Monoclinic SnZn4SeTe4 from first principles

SnZn4SeTe4 was derived from SnGe4SeTe4 (Cm; itself made from GeTe by substitution) by replacing Ge by Zn.

How was it computed?
Structure relaxed by PBEsol in the program VASP. Relaxed separately: the machine-learned potential PET-OMAD-S.

Computing times, on virtual CPUs of a shared server
Method | k-points | Work | Runs | Total CPU time
PBEsol (VASP) | 8×8×2 | 5 cells of 10 atoms, relaxed | 63 | 8 h
PET-OMAD-S | n/a | 5 cells of 10 atoms, relaxed, some with phonons and elastic constants | 332 | 3.5 min
This crystal was computed as one of a series. A total includes any relaxation, mostly from another method's geometry, and further runs for band edges, spin states, other properties or references, whose cells and meshes can differ.

An atom moved by 1.9 Å as the cell relaxed, so its bonds may not be those that it was built with. The cell's proportions changed by 25% as it relaxed. A machine-learned potential finds that this structure, once disturbed, distorts and gains at least 109 meV per atom.

Where are the atoms?
The crystal is monoclinic (Cm). Its primitive cell in fractional coordinates:
a, b, c = 4.22, 4.22, 17.434 Å; α, β, γ = 85.23°, 85.23°, 57.41°
Zn 0.9443 0.9443 0.9898
Zn 0.7095 0.7095 0.8044
Zn 0.7719 0.7719 0.3557
Zn 0.1523 0.1523 0.1754
Se 0.1094 0.1094 0.3162
Sn 0.4054 0.4054 0.6075
Te 0.2717 0.2717 0.9183
Te 0.0448 0.0448 0.7324
Te 0.7515 0.7515 0.5085
Te 0.4863 0.4863 0.1128

Sn has 6 Te at 2.95 to 3.28 Å.

What is known of its stability?
At 0 K, PET-OMAD-S finds it unstable, with imaginary vibration at the zone centre (down to 52i cm⁻¹). Local-orbital LDA in the program SIESTA relaxes the crystal into a higher symmetry, or very nearly so.

What does the calculation predict?
Property | Method and value
Formation energy (eV/atom) | PBEsol gives −0.290, PET-OMAD-S gives −0.296
Volume per atom (Å³) | PBEsol gives 26.05, PET-OMAD-S gives 26.15

It has no band gap in PBEsol.